Monoclinic TaNb3Se3S3 from first principles

TaNb3Se3S3 was built from Nb2Se3 (P21/m) by making a 1 + 1 superlattice of Se and S (010) planes, then replacing 25% of the Nb by Ta in an ordered pattern.

How was it computed?
We optimised the atoms and lattice with plane-wave r2SCAN in our DFT code, keeping the symmetry. For comparison we relaxed it with the hybrid HSE06 (our DFT code) and PBEsol (our DFT code).

Computing times, on virtual CPUs of a shared AMD EPYC server
Method | k-points | One run
r2SCAN (our DFT code) | 9×5×4 | 98 s on 1 CPU
PBEsol (our DFT code) | 9×5×4 | 72 s on 1 CPU
LAK (VASP) | 9×5×4 | not given
HSE06 (our DFT code) | 9×5×4 | 84 s on 6 CPUs
One run is the wall time to compute the 10-atom cell from scratch, at fixed geometry with those k-points, plus any analysis of its bands, orbitals and charges, which differs between methods.

The formation energy's elemental references include the S8 molecule. HSE06 tends to make a metal's bands too wide and its moments too large, so a GGA is often nearer to measurement. The density of states is a broadened average over interpolated bands, and can be 20% or more from the value at the Fermi level itself.

Where are the atoms?
The crystal is monoclinic (Pm). Its primitive cell in fractional coordinates:
a, b, c = 3.411, 6.421, 9.137 Å; α, β, γ = 104.08°, 90°, 90°
S 0.25 0.4879 0.6912
S 0.25 0.2474 0.9931
S 0.25 0.0453 0.3453
Se 0.75 0.5283 0.2924
Se 0.75 0.7118 0.0094
Se 0.75 0.9792 0.6644
Ta 0.25 0.8779 0.8656
Nb 0.75 0.1085 0.1391
Nb 0.25 0.6871 0.4951
Nb 0.75 0.3265 0.5043

What does the calculation predict?
Property | r2SCAN | HSE06 | PBEsol
Formation energy (eV/atom) | −1.104 | −1.085 | −1.032
Volume per atom (Å³) | 19.41 | 19.03 | 18.43
Bulk modulus (GPa) | 78 | n/a | 93
Density of states within 0.4 eV of E_F (states/eV per atom) | 0.44 | 0.31 | 0.44
Shear modulus (GPa) | 47 | n/a | 52

It has no band gap in r2SCAN. It has none in HSE06 either.

What is known of its stability?
At 0 K, PBEsol finds no imaginary vibration at the zone centre. Its r2SCAN energy of mixing from Nb4Se3S3 and Ta4Se3S3 in the Pm structure is −6 meV/atom.